Computed properties of BaSrSbI (R3m)

The starting structure is a calculated one from the Open Quantum Materials Database.

Method
We optimised the atoms and lattice with plane-wave HSE06 in our DFT code, keeping the symmetry. For comparison we relaxed it with r2SCAN (our DFT code), r2SCAN+SOC (our DFT code) and the machine-learned potential PET-OMat-S.

Computing times, on virtual CPUs of a shared AMD EPYC server
Method | k-points | One run
HSE06 (our DFT code) | 7×7×7 | 66 s on 6 CPUs
HSE06 (VASP) | 3×3×3 | not given
r2SCAN (our DFT code) | 7×7×7 | 47 s on 1 CPU
r2SCAN+SOC (our DFT code) | 7×7×7 | 2.1 min on 1 CPU
HISS (our DFT code) | 3×3×3 | 40 s on 1 CPU
PET-OMat-S | n/a | under 1 s on 1 CPU
One run is the wall time to compute the 4-atom cell from scratch, at fixed geometry with those k-points, plus any analysis of its bands, orbitals and charges, which differs between methods. Semilocal runs correct the energies, forces and stresses of HSE06 (VASP) and HISS (our DFT code) for a coarse k-mesh, and a single run's time leaves them out.

The formation energy's elemental references include the I2 molecule.

Structure
The crystal is trigonal (R3m). Its primitive cell in fractional coordinates:
a, b, c = 4.968, 4.968, 8.608 Å; α, β, γ = 106.77°, 106.77°, 60°
Sr 0.525 0.525 0.575
Sb 0.2577 0.2577 0.7732
I 0.7654 0.7654 0.2962
Ba 0.9995 0.9995 0.9984

Ba has 3 I at 3.75 and 3 Sb at 3.40 Å; Sr has 3 I at 3.65 and 3 Sb at 3.29 Å.

Stability
At 0 K, PBEsol in the program VASP finds no imaginary vibration at the zone centre.

Properties
Band gap (eV): HSE06 gives 1.74, r2SCAN gives 1.41, r2SCAN+SOC gives 1.25
Formation energy (eV/atom): HSE06 gives −1.585, r2SCAN gives −1.690, r2SCAN+SOC gives −1.685, PET-OMat-S gives −1.412
Volume per atom (Å³): HSE06 gives 43.37, r2SCAN gives 43.32, r2SCAN+SOC gives 43.31, PET-OMat-S gives 44.08
Bulk modulus (GPa): PET-OMat-S gives 20
Harmonic-mean electron mass (m_e): r2SCAN gives 0.416, r2SCAN+SOC gives 0.415
Harmonic-mean hole mass (m_e): r2SCAN gives 0.68, r2SCAN+SOC gives 0.60

In HSE06 the gap is indirect; the valence edge is mainly Sb p. LDA in the program GPAW disagrees on the volume per atom, giving 39.44 Å³. The cohesive energies that follow leave out zero-point motion and spin-orbit coupling. Auxiliary-field quantum Monte Carlo (AFQMC, in our DFT code with VASP) gives a cohesive energy of 3.53 ± 0.06 eV/atom at the HSE06 geometry, while PBEsol gives 3.52, r2SCAN gives 3.53, Hartree-Fock gives 2.34 and the RPA on Hartree-Fock's orbitals gives 3.31.